Relaxed structures: SiO2

One point defect at a time was put into SiO2: O vacancy; Si vacancy; O interstitial. The perfect cell has 24 atoms. Its lattice was held, and the atoms relaxed.

A neutral O interstitial in SiO2 (P42/mnm), 24-atom cell, relaxed in LDA (VASP):
25
Lattice="-4.1626 0 -4.1626 -4.1626 0 4.1626 4.1626 5.3462 0" pbc="T T T"
O -3.319 1.319 -3.363
O -1.409 2.736 -2.962
O -1.088 5.258 -2.813
Si -2.045 1.321 -2.111
Si -2.08 3.994 -2.074
O 1.298 5.282 -1.369
O -6.976 0.008 -1.271
O -2.882 2.644 -1.242
O -4.85 1.304 -0.802
O -0.776 1.32 -0.823
O -0.767 3.933 -0.831
Si -4.219 2.778 -0.067
Si 0.063 5.24 -0.06
Si -8.27 0.011 -0.006
Si 0.072 2.633 -0.025
O -2.865 0.924 0.651
O -3.287 4.037 0.736
O 0.805 3.961 0.82
O -3.816 1.805 1.204
O -1.216 5.333 1.211
O -1.22 2.633 1.262
Si -2.051 3.984 2.005
Si -1.893 1.283 2.131
O -2.72 2.663 2.973
O -0.766 4.072 3.287
